Relaxed structures: ZrO2

In ZrO2, one Zr atom in 16 was replaced by Ru or Au. All runs used one cell of 48 atoms, in which the atoms and the lattice relaxed.

ZrO2 (P42/nmc), relaxed in HSE03:
{"group": "P4_2/nmc", "origin": 2, "cell": {"a": 3.59, "c": 5.203}, "sites": [["O", "4d", 0.25, 0.25, 0.0519], ["Zr", "2a", 0.25, 0.75, 0.25]]}

Ru substituting for Zr in ZrO2 (P42/nmc), 1 in 16, spin-polarized, relaxed in HSE06:
{"group": "C2", "cell": {"a": 14.22, "b": 10.517, "c": 10.142, "beta": 134.26}, "sites": [["O", "4c", 0.0868, 0.6646, 0.4663], ["O", "4c", 0.0958, 0.1578, 0.9635], ["O", "4c", 0.1128, 0.9062, 0.4867], ["O", "4c", 0.1138, 0.0871, 0.7337], ["O", "4c", 0.1149, 0.4062, 0.5031], ["O", "4c", 0.1153, 0.4105, 0.9966], ["O", "4c", 0.1184, 0.9001, 0.9821], ["O", "4c", 0.12, 0.6015, 0.2567], ["O", "4c", 0.1256, 0.3383, 0.7534], ["O", "4c", 0.1283, 0.8524, 0.2485], ["O", "4c", 0.1334, 0.1562, 0.5028], ["O", "4c", 0.1356, 0.3531, 0.2642], ["O", "4c", 0.14, 0.6567, 0.0334], ["O", "4c", 0.1499, 0.8282, 0.7532], ["O", "4c", 0.1591, 0.1003, 0.2832], ["O", "4c", 0.1599, 0.5816, 0.8129], ["Ru", "2b", 0, 0.7888, 0.5], ["Zr", "2a", 0, 0.2751, 0], ["Zr", "2a", 0, 0.7523, 0], ["Zr", "2b", 0, 0.2438, 0.5], ["Zr", "4c", 0.0005, 0.4986, 0.7402], ["Zr", "4c", 0.0147, 0.0151, 0.2527], ["Zr", "4c", 0.2316, 0.7457, 0.4935], ["Zr", "4c", 0.247, 0.2409, 0.9999], ["Zr", "4c", 0.2475, 0.5035, 0.2502], ["Zr", "4c", 0.2496, 0.4821, 0.7598]]}

Ru substituting for Zr in ZrO2 (P42/nmc), 1 in 16, spin-polarized, relaxed in PBEsol:
{"group": "C2", "cell": {"a": 14.213, "b": 10.414, "c": 10.143, "beta": 134.39}, "sites": [["O", "4c", 0.0958, 0.6589, 0.482], ["O", "4c", 0.1021, 0.1537, 0.9718], ["O", "4c", 0.1142, 0.9032, 0.4876], ["O", "4c", 0.1153, 0.0889, 0.7362], ["O", "4c", 0.1171, 0.4068, 0.9955], ["O", "4c", 0.1206, 0.6047, 0.2584], ["O", "4c", 0.121, 0.3418, 0.7468], ["O", "4c", 0.1236, 0.8566, 0.2448], ["O", "4c", 0.1247, 0.4015, 0.5062], ["O", "4c", 0.125, 0.8993, 0.9877], ["O", "4c", 0.1329, 0.1526, 0.5031], ["O", "4c", 0.1337, 0.355, 0.2604], ["O", "4c", 0.14, 0.6551, 0.0354], ["O", "4c", 0.1477, 0.8302, 0.7532], ["O", "4c", 0.1513, 0.1056, 0.2747], ["O", "4c", 0.1549, 0.585, 0.8097], ["Ru", "2b", 0, 0.7857, 0.5], ["Zr", "2a", 0, 0.2695, 0], ["Zr", "2a", 0, 0.753, 0], ["Zr", "2b", 0, 0.2414, 0.5], ["Zr", "4c", 0.002, 0.4965, 0.2617], ["Zr", "4c", 0.0125, 0.0124, 0.2504], ["Zr", "4c", 0.234, 0.7481, 0.4932], ["Zr", "4c", 0.2465, 0.2432, 0.9963], ["Zr", "4c", 0.2469, 0.5026, 0.2494], ["Zr", "4c", 0.2482, 0.4902, 0.7578]]}

Ru substituting for Zr in ZrO2 (P42/nmc), 1 in 16, spin-polarized, relaxed in r2SCAN:
{"group": "C2", "cell": {"a": 14.271, "b": 10.518, "c": 10.183, "beta": 134.37}, "sites": [["O", "4c", 0.0961, 0.6606, 0.482], ["O", "4c", 0.101, 0.1565, 0.9684], ["O", "4c", 0.1147, 0.9053, 0.4895], ["O", "4c", 0.1161, 0.088, 0.7361], ["O", "4c", 0.1167, 0.4084, 0.9968], ["O", "4c", 0.1206, 0.4041, 0.5039], ["O", "4c", 0.1217, 0.6019, 0.26], ["O", "4c", 0.1225, 0.9015, 0.9887], ["O", "4c", 0.123, 0.3401, 0.7495], ["O", "4c", 0.1256, 0.8533, 0.2482], ["O", "4c", 0.1319, 0.155, 0.5016], ["O", "4c", 0.1339, 0.3525, 0.2608], ["O", "4c", 0.1382, 0.6563, 0.0324], ["O", "4c", 0.1453, 0.8305, 0.7542], ["O", "4c", 0.1507, 0.1024, 0.2739], ["O", "4c", 0.1556, 0.5838, 0.8092], ["Ru", "2b", 0, 0.7864, 0.5], ["Zr", "2a", 0, 0.2688, 0], ["Zr", "2a", 0, 0.7546, 0], ["Zr", "2b", 0, 0.2429, 0.5], ["Zr", "4c", 0.0003, 0.497, 0.2591], ["Zr", "4c", 0.0112, 0.0119, 0.2504], ["Zr", "4c", 0.2346, 0.7469, 0.4948], ["Zr", "4c", 0.2464, 0.5029, 0.2492], ["Zr", "4c", 0.2473, 0.2425, 0.9973], ["Zr", "4c", 0.2475, 0.4892, 0.7555]]}

Ru substituting for Zr in ZrO2 (P42/nmc), 1 in 16, spin-polarized, relaxed in r2SCAN+D3(BJ)-ATM:
{"group": "C2", "cell": {"a": 14.245, "b": 10.472, "c": 10.168, "beta": 134.39}, "sites": [["O", "4c", 0.1003, 0.659, 0.489], ["O", "4c", 0.1037, 0.1551, 0.9718], ["O", "4c", 0.1159, 0.9045, 0.4916], ["O", "4c", 0.1174, 0.0895, 0.738], ["O", "4c", 0.1184, 0.4065, 0.9968], ["O", "4c", 0.1222, 0.3417, 0.7472], ["O", "4c", 0.1224, 0.6025, 0.261], ["O", "4c", 0.1236, 0.4029, 0.5034], ["O", "4c", 0.1241, 0.9016, 0.9923], ["O", "4c", 0.1242, 0.8537, 0.2484], ["O", "4c", 0.1313, 0.1538, 0.5015], ["O", "4c", 0.1329, 0.3527, 0.2583], ["O", "4c", 0.137, 0.6554, 0.031], ["O", "4c", 0.1415, 0.8327, 0.7544], ["O", "4c", 0.1467, 0.1031, 0.2703], ["O", "4c", 0.1537, 0.5853, 0.8069], ["Ru", "2b", 0, 0.7853, 0.5], ["Zr", "2a", 0, 0.2656, 0], ["Zr", "2a", 0, 0.7554, 0], ["Zr", "2b", 0, 0.2425, 0.5], ["Zr", "4c", 0.0002, 0.4967, 0.2581], ["Zr", "4c", 0.0091, 0.0096, 0.2492], ["Zr", "4c", 0.2365, 0.7476, 0.4958], ["Zr", "4c", 0.2459, 0.5027, 0.2487], ["Zr", "4c", 0.2465, 0.4923, 0.753], ["Zr", "4c", 0.2472, 0.2433, 0.9961]]}

Ru substituting for Zr in ZrO2 (P42/nmc), 1 in 16, spin-polarized, relaxed in HSE03:
{"group": "C2", "cell": {"a": 14.227, "b": 10.524, "c": 10.146, "beta": 134.27}, "sites": [["O", "4c", 0.0867, 0.6647, 0.4661], ["O", "4c", 0.0957, 0.158, 0.9634], ["O", "4c", 0.1128, 0.9063, 0.4867], ["O", "4c", 0.1138, 0.087, 0.7336], ["O", "4c", 0.1148, 0.4063, 0.5032], ["O", "4c", 0.1152, 0.4106, 0.9966], ["O", "4c", 0.1183, 0.9002, 0.982], ["O", "4c", 0.1201, 0.6014, 0.2568], ["O", "4c", 0.1257, 0.3382, 0.7536], ["O", "4c", 0.1283, 0.8522, 0.2486], ["O", "4c", 0.1333, 0.1564, 0.5026], ["O", "4c", 0.1356, 0.353, 0.2643], ["O", "4c", 0.14, 0.6568, 0.0335], ["O", "4c", 0.15, 0.8282, 0.7532], ["O", "4c", 0.1592, 0.1002, 0.2831], ["O", "4c", 0.1598, 0.5815, 0.8129], ["Ru", "2b", 0, 0.7889, 0.5], ["Zr", "2a", 0, 0.2751, 0], ["Zr", "2a", 0, 0.7523, 0], ["Zr", "2b", 0, 0.2439, 0.5], ["Zr", "4c", 0.0005, 0.4986, 0.7402], ["Zr", "4c", 0.0148, 0.0152, 0.2527], ["Zr", "4c", 0.2315, 0.7456, 0.4936], ["Zr", "4c", 0.247, 0.2408, 0], ["Zr", "4c", 0.2475, 0.5035, 0.2502], ["Zr", "4c", 0.2495, 0.482, 0.7599]]}

Au substituting for Zr in ZrO2 (P42/nmc), 1 in 16, spin-polarized, relaxed in HSE06:
48
Lattice="-0.1162 7.2604 -5.2454 -0.1162 -7.2604 -5.2454 -7.0697 0 5.0855" pbc="T T T"
O -1.695 0.002 -8.774
Zr -3.697 0.002 -7.945
Au -0.247 0.002 -7.429
O -0.439 -1.937 -7.013
O -0.439 1.942 -7.013
O -5.292 0.002 -6.47
O -1.993 -3.795 -6.352
O -1.993 3.8 -6.352
O -2.139 0.002 -6.15
Zr -1.969 -1.95 -5.335
Zr -1.969 1.954 -5.335
Zr -1.709 -5.482 -5.211
Zr -1.709 5.487 -5.211
O -3.813 -1.848 -4.27
O -0.161 -1.762 -4.306
O -0.161 1.767 -4.306
O -3.813 1.853 -4.27
O -5.658 0.002 -3.953
O -1.972 -3.534 -3.741
O -1.972 3.539 -3.741
O -5.384 -3.998 -3.621
O -2.02 0.002 -3.575
O -5.384 4.002 -3.621
Zr -3.926 0.002 -2.871
Zr -0.147 -3.529 -2.755
Zr -0.147 3.534 -2.755
Zr -0.198 0.002 -2.716
Zr -3.715 -3.475 -2.574
Zr -3.715 3.48 -2.574
O -3.552 -5.351 -1.677
O -3.552 5.356 -1.677
O -3.766 -1.633 -1.645
O -3.766 1.638 -1.645
O -5.727 0.002 -1.13
O -5.306 -3.534 -1.034
O -5.306 3.539 -1.034
O -1.539 0.002 -0.926
Zr -5.346 -5.469 -0.265
Zr -5.346 5.474 -0.265
Zr -5.225 -1.77 0.042
Zr -5.225 1.775 0.042
O -7.039 -4.994 0.742
O -7.039 4.999 0.742
O -3.403 -1.525 0.946
O -3.403 1.53 0.946
O -5.356 0.002 1.472
O -6.975 -1.771 3.44
O -6.975 1.776 3.44

Au substituting for Zr in ZrO2 (P42/nmc), 1 in 16, spin-polarized, relaxed in PBEsol:
48
Lattice="-0.0982 7.2587 -5.2146 -0.0982 -7.2587 -5.2146 -7.0736 0 5.0798" pbc="T T T"
O -1.673 0.002 -8.748
Zr -3.658 0.002 -7.871
Au -0.215 0.002 -7.404
O -0.441 -1.936 -6.959
O -0.441 1.941 -6.959
O -5.271 0.002 -6.416
O -1.957 -3.782 -6.306
O -1.957 3.787 -6.306
O -2.15 0.002 -6.127
Zr -1.948 -1.937 -5.283
Zr -1.948 1.941 -5.283
Zr -1.698 -5.486 -5.181
Zr -1.698 5.491 -5.181
O -0.133 -1.739 -4.276
O -0.133 1.744 -4.276
O -3.795 -1.843 -4.205
O -3.795 1.847 -4.205
O -5.634 0.002 -3.924
O -1.941 -3.516 -3.708
O -1.941 3.521 -3.708
O -5.353 -3.977 -3.623
O -2.006 0.002 -3.585
O -5.353 3.982 -3.623
Zr -3.904 0.002 -2.829
Zr -0.108 -3.534 -2.715
Zr -0.181 0.002 -2.711
Zr -0.108 3.539 -2.715
Zr -3.68 -3.472 -2.553
Zr -3.68 3.477 -2.553
O -3.559 -5.337 -1.635
O -3.715 -1.643 -1.591
O -3.715 1.647 -1.591
O -3.559 5.341 -1.635
O -5.356 -3.521 -1.063
O -5.671 0.002 -1.134
O -5.356 3.526 -1.063
O -1.558 0.002 -0.948
Zr -5.344 -5.458 -0.245
Zr -5.344 5.463 -0.245
Zr -5.212 -1.773 0.055
Zr -5.212 1.778 0.055
O -7.033 -5.004 0.78
O -7.033 5.009 0.78
O -3.397 -1.546 0.985
O -3.397 1.551 0.985
O -5.339 0.002 1.473
O -6.972 -1.761 3.454
O -6.972 1.766 3.454

Au substituting for Zr in ZrO2 (P42/nmc), 1 in 16, spin-polarized, relaxed in r2SCAN:
48
Lattice="-0.0898 7.2888 -5.2599 -0.0898 -7.2888 -5.2599 -7.1079 0 5.1361" pbc="T T T"
O -1.673 0.002 -8.801
Zr -3.666 0.002 -7.936
Au -0.202 0.002 -7.462
O -0.408 -1.944 -7.021
O -0.408 1.949 -7.021
O -5.293 0.002 -6.453
O -1.967 -3.791 -6.337
O -1.967 3.796 -6.337
O -2.128 0.002 -6.163
Zr -1.946 -1.942 -5.324
Zr -1.946 1.947 -5.324
Zr -1.708 -5.507 -5.227
Zr -1.708 5.512 -5.227
O -3.797 -1.849 -4.26
O -0.126 -1.753 -4.326
O -0.126 1.758 -4.326
O -3.797 1.854 -4.26
O -5.644 0.002 -3.932
O -1.941 -3.528 -3.718
O -1.941 3.533 -3.718
O -5.369 -3.988 -3.636
O -1.998 0.002 -3.588
O -5.369 3.993 -3.636
Zr -3.903 0.002 -2.845
Zr -0.099 -3.557 -2.744
Zr -0.164 0.002 -2.724
Zr -0.099 3.562 -2.744
Zr -3.686 -3.497 -2.57
Zr -3.686 3.502 -2.57
O -3.569 -5.371 -1.662
O -3.569 5.376 -1.662
O -3.731 -1.652 -1.621
O -3.731 1.657 -1.621
O -5.693 0.002 -1.119
O -5.353 -3.544 -1.045
O -5.353 3.549 -1.045
O -1.548 0.002 -0.932
Zr -5.368 -5.484 -0.233
Zr -5.368 5.489 -0.233
Zr -5.242 -1.786 0.055
Zr -5.242 1.791 0.055
O -7.067 -5.028 0.784
O -7.067 5.033 0.784
O -3.419 -1.554 0.979
O -3.419 1.559 0.979
O -5.364 0.002 1.505
O -7.011 -1.779 3.478
O -7.011 1.784 3.478

Au substituting for Zr in ZrO2 (P42/nmc), 1 in 16, spin-polarized, relaxed in r2SCAN+D3(BJ)-ATM:
48
Lattice="-0.0793 7.2783 -5.2423 -0.0793 -7.2783 -5.2423 -7.1017 0 5.133" pbc="T T T"
O -1.657 0.002 -8.776
Zr -3.643 0.002 -7.898
Au -0.185 0.002 -7.443
O -0.392 -1.937 -6.992
O -0.392 1.942 -6.992
O -5.283 0.002 -6.424
O -1.948 -3.778 -6.311
O -1.948 3.783 -6.311
O -2.113 0.002 -6.147
Zr -1.931 -1.933 -5.297
Zr -1.931 1.938 -5.297
Zr -1.705 -5.499 -5.21
Zr -1.705 5.504 -5.21
O -0.111 -1.747 -4.308
O -0.111 1.752 -4.308
O -3.779 -1.84 -4.229
O -3.779 1.845 -4.229
O -5.624 0.002 -3.905
O -1.925 -3.52 -3.7
O -1.925 3.525 -3.7
O -5.345 -3.969 -3.632
O -1.981 0.002 -3.583
O -5.345 3.974 -3.632
Zr -3.88 0.002 -2.823
Zr -0.079 -3.557 -2.727
Zr -0.149 0.002 -2.713
Zr -0.079 3.562 -2.727
Zr -3.663 -3.495 -2.557
Zr -3.663 3.499 -2.557
O -3.566 -5.363 -1.64
O -3.706 -1.655 -1.597
O -3.706 1.659 -1.597
O -3.566 5.368 -1.64
O -5.359 -3.537 -1.053
O -5.667 0.002 -1.114
O -5.359 3.542 -1.053
O -1.552 0.002 -0.935
Zr -5.362 -5.473 -0.219
Zr -5.362 5.478 -0.219
Zr -5.234 -1.786 0.06
Zr -5.234 1.791 0.06
O -7.057 -5.027 0.799
O -7.057 5.032 0.799
O -3.416 -1.562 0.994
O -3.416 1.567 0.994
O -5.351 0.002 1.504
O -7.005 -1.777 3.483
O -7.005 1.782 3.483

Au substituting for Zr in ZrO2 (P42/nmc), 1 in 16, spin-polarized, relaxed in HSE03:
48
Lattice="-0.1202 7.2632 -5.2508 -0.1202 -7.2632 -5.2508 -7.071 0 5.0854" pbc="T T T"
O -1.703 0.002 -8.781
Zr -3.707 0.002 -7.959
Au -0.253 0.002 -7.434
O -0.444 -1.941 -7.02
O -0.444 1.946 -7.02
O -5.301 0.002 -6.483
O -2.001 -3.8 -6.362
O -2.001 3.804 -6.362
O -2.142 0.002 -6.154
Zr -1.973 -1.954 -5.344
Zr -1.973 1.959 -5.344
Zr -1.711 -5.484 -5.217
Zr -1.711 5.489 -5.217
O -3.817 -1.85 -4.28
O -0.166 -1.767 -4.311
O -0.166 1.771 -4.311
O -3.817 1.855 -4.28
O -5.662 0.002 -3.965
O -1.979 -3.538 -3.749
O -1.979 3.543 -3.749
O -5.392 -4.001 -3.622
O -2.023 0.002 -3.577
O -5.392 4.006 -3.622
Zr -3.931 0.002 -2.878
Zr -0.154 -3.529 -2.761
Zr -0.154 3.533 -2.761
Zr -0.202 0.002 -2.716
Zr -3.722 -3.478 -2.58
Zr -3.722 3.483 -2.58
O -3.551 -5.355 -1.684
O -3.777 -1.633 -1.655
O -3.777 1.638 -1.655
O -3.551 5.36 -1.684
O -5.735 0.002 -1.132
O -5.301 -3.539 -1.028
O -5.301 3.544 -1.028
O -1.542 0.002 -0.926
Zr -5.347 -5.475 -0.266
Zr -5.347 5.48 -0.266
Zr -5.229 -1.771 0.04
Zr -5.229 1.776 0.04
O -7.043 -4.996 0.737
O -7.043 5.001 0.737
O -3.405 -1.523 0.941
O -3.405 1.528 0.941
O -5.362 0.002 1.471
O -6.979 -1.772 3.438
O -6.979 1.777 3.438
